Relaxed structures: TiWTaC3

The Ti and Ta atoms of TiWTaC3 were arranged in different patterns on the sites that they share. All patterns used one cell of 12 atoms with 4 of these sites, and the atoms and the lattice relaxed.

TiWTaC3 (C2), relaxed in PBEsol (GPAW):
{"group": "C2", "cell": {"a": 5.333, "b": 9.253, "c": 3.082, "beta": 125.25}, "sites": [["C", "2b", 0, 0.169, 0.5], ["C", "2b", 0, 0.4965, 0.5], ["C", "2b", 0, 0.8349, 0.5], ["Ta", "2a", 0, 0.6671, 0], ["Ti", "2a", 0, 0.3335, 0], ["W", "2a", 0, 0.999, 0]]}
